Relaxed structures: NbIr2Co

In NbIr2Co, every Ir atom was replaced by Cu, Rh, Pt or Au. Each began in the structure of NbIr2Co, and the atoms and the lattice relaxed within its symmetry.

NbIr2Co (P4/mmm), relaxed in SCAN+rVV10 (VASP):
{"group": "P4/mmm", "cell": {"a": 3.795, "c": 3.739}, "sites": [["Co", "1c", 0.5, 0.5, 0], ["Ir", "2e", 0, 0.5, 0.5], ["Nb", "1a", 0, 0, 0]]}

NbCu2Co (P4/mmm), unstable to distortion according to a learned potential, relaxed in r2SCAN (our DFT code):
{"group": "P4/mmm", "cell": {"a": 3.467, "c": 4.272}, "sites": [["Co", "1c", 0.5, 0.5, 0], ["Cu", "2e", 0, 0.5, 0.5], ["Nb", "1a", 0, 0, 0]]}

NbCu2Co (P4/mmm), unstable to distortion according to a learned potential, relaxed in SCAN+rVV10 (VASP):
{"group": "P4/mmm", "cell": {"a": 3.451, "c": 4.231}, "sites": [["Co", "1c", 0.5, 0.5, 0], ["Cu", "2e", 0, 0.5, 0.5], ["Nb", "1a", 0, 0, 0]]}

NbCu2Co (P4/mmm), unstable to distortion according to a learned potential, relaxed in HSE06 (our DFT code):
{"group": "P4/mmm", "cell": {"a": 3.436, "c": 4.375}, "sites": [["Co", "1c", 0.5, 0.5, 0], ["Cu", "2e", 0, 0.5, 0.5], ["Nb", "1a", 0, 0, 0]]}

NbCu2Co (P4/mmm), unstable to distortion according to a learned potential, relaxed in LDA (SIESTA):
{"group": "P4/mmm", "cell": {"a": 3.424, "c": 4.198}, "sites": [["Co", "1c", 0.5, 0.5, 0], ["Cu", "2e", 0, 0.5, 0.5], ["Nb", "1a", 0, 0, 0]]}

NbRh2Co (P4/mmm), relaxed in SCAN+rVV10 (VASP):
{"group": "P4/mmm", "cell": {"a": 3.787, "c": 3.733}, "sites": [["Co", "1c", 0.5, 0.5, 0], ["Nb", "1a", 0, 0, 0], ["Rh", "2e", 0, 0.5, 0.5]]}

NbPt2Co (P4/mmm), relaxed in SCAN+rVV10 (VASP):
{"group": "P4/mmm", "cell": {"a": 3.79, "c": 3.885}, "sites": [["Co", "1c", 0.5, 0.5, 0], ["Nb", "1a", 0, 0, 0], ["Pt", "2e", 0, 0.5, 0.5]]}

NbAu2Co (P4/mmm), spin-polarized, unstable to distortion according to a learned potential, relaxed in LDA (SIESTA) (doubtful):
{"group": "P4/mmm", "cell": {"a": 3.739, "c": 4.338}, "sites": [["Au", "2e", 0, 0.5, 0.5], ["Co", "1c", 0.5, 0.5, 0], ["Nb", "1a", 0, 0, 0]]}

NbAu2Co (P4/mmm), held on the lattice of NbIr2Co, spin-polarized, relaxed in SCAN+rVV10 (VASP) (doubtful):
{"group": "P4/mmm", "cell": {"a": 3.795, "c": 3.739}, "sites": [["Au", "2e", 0, 0.5, 0.5], ["Co", "1c", 0.5, 0.5, 0], ["Nb", "1a", 0, 0, 0]]}
